Relaxed structures: NaPt3B

In NaPt3B, every B atom was replaced by C or Al. Each began in the structure of NaPt3B, and the atoms and the lattice relaxed within its symmetry.

NaPt3B (P6/mmm), relaxed in LAK (VASP):
{"group": "P6/mmm", "cell": {"a": 5.624, "c": 5.587}, "sites": [["B", "2d", "1/3", "2/3", 0.5], ["Na", "1a", 0, 0, 0], ["Na", "1b", 0, 0, 0.5], ["Pt", "6i", 0, 0.5, 0.2444]]}

NaPt3C (P6/mmm), relaxed in PBE (VASP):
{"group": "P6/mmm", "cell": {"a": 5.632, "c": 5.446}, "sites": [["C", "2d", "1/3", "2/3", 0.5], ["Na", "1a", 0, 0, 0], ["Na", "1b", 0, 0, 0.5], ["Pt", "6i", 0, 0.5, 0.2469]]}

NaPt3Al (P6/mmm), unstable to distortion according to a learned potential, relaxed in LAK (VASP):
{"group": "P6/mmm", "cell": {"a": 5.522, "c": 6.773}, "sites": [["Al", "2d", "1/3", "2/3", 0.5], ["Na", "1a", 0, 0, 0], ["Na", "1b", 0, 0, 0.5], ["Pt", "6i", 0, 0.5, 0.2183]]}

NaPt3C (P6/mmm), held on the lattice of NaPt3B, relaxed in r2SCAN (VASP):
{"group": "P6/mmm", "cell": {"a": 5.556, "c": 5.539}, "sites": [["C", "2d", "1/3", "2/3", 0.5], ["Na", "1a", 0, 0, 0], ["Na", "1b", 0, 0, 0.5], ["Pt", "6i", 0, 0.5, 0.2469]]}

NaPt3C (P6/mmm), held on the lattice of NaPt3B, relaxed in PBE (VASP):
{"group": "P6/mmm", "cell": {"a": 5.598, "c": 5.57}, "sites": [["C", "2d", "1/3", "2/3", 0.5], ["Na", "1a", 0, 0, 0], ["Na", "1b", 0, 0, 0.5], ["Pt", "6i", 0, 0.5, 0.248]]}
